Relaxed structures: HfTaNbC3

Films of HfTaNbC3 with (010) faces were cut to different thicknesses. Each has the bulk's composition, and bare surfaces. Indices refer to the conventional cell of the ordered crystal (Imm2). The in-plane lattice was held at the bulk's, and all atoms relaxed.

HfTaNbC3 (Imm2), relaxed in r2SCAN+D3(BJ):
{"group": "Imm2", "cell": {"a": 3.187, "b": 4.509, "c": 9.561}, "sites": [["C", "2a", 0, 0, 0.0018], ["C", "2a", 0, 0, 0.3359], ["C", "2a", 0, 0, 0.6628], ["Hf", "2b", 0, 0.5, 0.333], ["Nb", "2b", 0, 0.5, 0.6679], ["Ta", "2b", 0, 0.5, 0.9986]]}

The (010) surface of HfTaNbC3 (Imm2), 4.5 Å film, relaxed in r2SCAN:
12
Lattice="9.5899 0 0 0 3.1974 0 0 0 15.2474" pbc="T T F"
C 3.259 0 6.476
C 6.372 0 6.518
C 9.549 0 6.475
Hf 1.612 1.599 6.467
Nb 7.933 1.599 6.628
Ta 4.839 1.599 6.671
Ta 0.044 0 8.576
Nb 3.138 0 8.619
C 1.577 1.599 8.73
Hf 6.407 0 8.781
C 4.754 1.599 8.772
C 8.054 1.599 8.772

The (010) surface of HfTaNbC3 (Imm2), 4.5 Å film, relaxed in r2SCAN+D3(BJ):
12
Lattice="9.5623 0 0 0 3.1867 0 0 0 15.2474" pbc="T T F"
C 3.25 0 6.473
C 6.354 0 6.516
C 9.521 0 6.473
Hf 1.607 1.593 6.465
Nb 7.911 1.593 6.628
Ta 4.825 1.593 6.67
Ta 0.044 0 8.578
Nb 3.13 0 8.619
C 1.573 1.593 8.731
Hf 6.388 0 8.782
C 4.74 1.593 8.774
C 8.031 1.593 8.774

The (010) surface of HfTaNbC3 (Imm2), 6.7 Å film, relaxed in r2SCAN:
18
Lattice="9.5899 0 0 0 3.1974 0 0 0 17.4949" pbc="T T F"
C 3.258 0 6.447
C 6.369 0 6.443
C 9.55 0 6.472
Hf 1.604 1.599 6.537
Ta 4.808 1.599 6.661
Nb 7.974 1.599 6.65
Ta 0.041 0 8.747
Nb 3.153 0 8.747
Hf 6.404 0 8.747
C 1.575 1.599 8.747
C 4.779 1.599 8.747
C 8.027 1.599 8.747
Ta 4.808 1.599 10.834
Nb 7.974 1.599 10.845
C 3.258 0 11.048
C 9.55 0 11.023
Hf 1.604 1.599 10.957
C 6.369 0 11.052

The (010) surface of HfTaNbC3 (Imm2), 6.7 Å film, relaxed in r2SCAN+D3(BJ):
18
Lattice="9.5623 0 0 0 3.1867 0 0 0 17.4949" pbc="T T F"
C 3.248 0 6.447
C 6.351 0 6.442
C 9.522 0 6.472
Hf 1.599 1.593 6.537
Ta 4.794 1.593 6.662
Nb 7.951 1.593 6.651
Ta 0.042 0 8.747
Nb 3.143 0 8.747
Hf 6.385 0 8.747
C 1.571 1.593 8.747
C 4.765 1.593 8.747
C 8.004 1.593 8.747
Ta 4.794 1.593 10.833
Nb 7.951 1.593 10.844
C 3.248 0 11.048
C 9.522 0 11.023
Hf 1.599 1.593 10.958
C 6.351 0 11.053

The (010) surface of HfTaNbC3 (Imm2), 9.0 Å film, relaxed in r2SCAN:
24
Lattice="9.5899 0 0 0 3.1974 0 0 0 19.7423" pbc="T T F"
C 3.262 0 6.462
C 6.368 0 6.459
C 9.549 0 6.473
Hf 1.608 1.599 6.508
Nb 7.966 1.599 6.634
Ta 4.811 1.599 6.661
C 1.57 1.599 8.665
C 4.789 1.599 8.716
C 8.022 1.599 8.695
Ta 0.025 0 8.772
Nb 3.165 0 8.802
Hf 6.406 0 8.808
Hf 1.611 1.599 10.934
Nb 7.96 1.599 10.94
C 3.227 0 11.048
C 9.584 0 11.026
Ta 4.819 1.599 10.97
C 6.365 0 11.078
Ta 0.016 0 13.081
Nb 3.171 0 13.108
Hf 6.403 0 13.235
C 1.573 1.599 13.284
C 4.754 1.599 13.269
C 8.057 1.599 13.28

The (010) surface of HfTaNbC3 (Imm2), 9.0 Å film, relaxed in r2SCAN+D3(BJ):
24
Lattice="9.5623 0 0 0 3.1867 0 0 0 19.7423" pbc="T T F"
C 3.252 0 6.463
C 6.351 0 6.46
C 9.521 0 6.474
Hf 1.603 1.593 6.51
Nb 7.943 1.593 6.638
Ta 4.797 1.593 6.664
C 1.566 1.593 8.666
C 4.775 1.593 8.719
C 7.998 1.593 8.697
Ta 0.025 0 8.775
Nb 3.156 0 8.805
Hf 6.387 0 8.81
Hf 1.606 1.593 10.932
Nb 7.937 1.593 10.938
C 3.217 0 11.045
C 9.556 0 11.024
Ta 4.806 1.593 10.968
C 6.347 0 11.076
Ta 0.016 0 13.079
Nb 3.162 0 13.104
Hf 6.384 0 13.232
C 1.569 1.593 13.282
C 4.74 1.593 13.268
C 8.033 1.593 13.279

The (010) surface of HfTaNbC3 (Imm2), 11.2 Å film, relaxed in r2SCAN:
30
Lattice="9.5899 0 0 0 3.1974 0 0 0 21.9897" pbc="T T F"
C 6.369 0 6.441
C 3.262 0 6.453
C 9.547 0 6.463
Hf 1.603 1.599 6.503
Ta 4.814 1.599 6.646
Nb 7.97 1.599 6.623
C 1.575 1.599 8.691
C 4.778 1.599 8.728
C 8.031 1.599 8.723
Ta 0.035 0 8.751
Nb 3.156 0 8.769
Hf 6.406 0 8.772
C 3.23 0 10.995
C 6.365 0 10.995
C 9.575 0 10.995
Hf 1.594 1.599 10.995
Ta 4.81 1.599 10.995
Nb 7.98 1.599 10.995
Ta 0.035 0 13.239
Nb 3.156 0 13.221
Hf 6.406 0 13.217
C 1.575 1.599 13.299
C 4.778 1.599 13.262
C 8.031 1.599 13.266
Ta 4.814 1.599 15.344
Nb 7.97 1.599 15.366
C 3.262 0 15.537
C 6.369 0 15.549
C 9.547 0 15.526
Hf 1.603 1.599 15.487

The (010) surface of HfTaNbC3 (Imm2), 11.2 Å film, relaxed in PBEsol:
30
Lattice="9.5322 0 0 0 3.1764 0 0 0 21.9897" pbc="T T F"
C 3.241 0 6.476
C 6.336 0 6.461
C 9.486 0 6.486
Hf 1.593 1.588 6.533
Nb 7.921 1.588 6.649
Ta 4.785 1.588 6.667
C 1.57 1.588 8.707
C 4.745 1.588 8.744
C 7.982 1.588 8.742
Ta 0.032 0 8.767
Nb 3.14 0 8.783
Hf 6.366 0 8.782
C 3.211 0 10.995
C 6.333 0 10.995
C 9.512 0 10.995
Hf 1.587 1.588 10.995
Ta 4.78 1.588 10.995
Nb 7.931 1.588 10.995
Ta 0.032 0 13.223
Nb 3.14 0 13.207
Hf 6.366 0 13.208
C 4.745 1.588 13.246
C 7.982 1.588 13.248
C 1.57 1.588 13.283
Ta 4.785 1.588 15.322
Nb 7.921 1.588 15.34
C 3.241 0 15.514
C 6.336 0 15.529
C 9.486 0 15.504
Hf 1.593 1.588 15.457

The (010) surface of HfTaNbC3 (Imm2), 11.2 Å film, relaxed in r2SCAN+D3(BJ):
30
Lattice="9.5623 0 0 0 3.1867 0 0 0 21.9897" pbc="T T F"
C 6.352 0 6.446
C 3.252 0 6.457
C 9.519 0 6.469
Hf 1.598 1.593 6.509
Nb 7.947 1.593 6.631
Ta 4.8 1.593 6.652
C 1.571 1.593 8.695
C 4.764 1.593 8.732
C 8.007 1.593 8.728
Ta 0.035 0 8.759
Nb 3.147 0 8.776
Hf 6.386 0 8.778
C 3.22 0 10.995
C 6.347 0 10.995
C 9.548 0 10.995
Hf 1.59 1.593 10.995
Ta 4.796 1.593 10.995
Nb 7.957 1.593 10.995
Ta 0.035 0 13.231
Nb 3.147 0 13.214
Hf 6.386 0 13.211
C 1.571 1.593 13.294
C 4.764 1.593 13.257
C 8.007 1.593 13.262
Ta 4.8 1.593 15.337
Nb 7.947 1.593 15.359
C 3.252 0 15.533
C 6.352 0 15.543
C 9.519 0 15.521
Hf 1.598 1.593 15.481
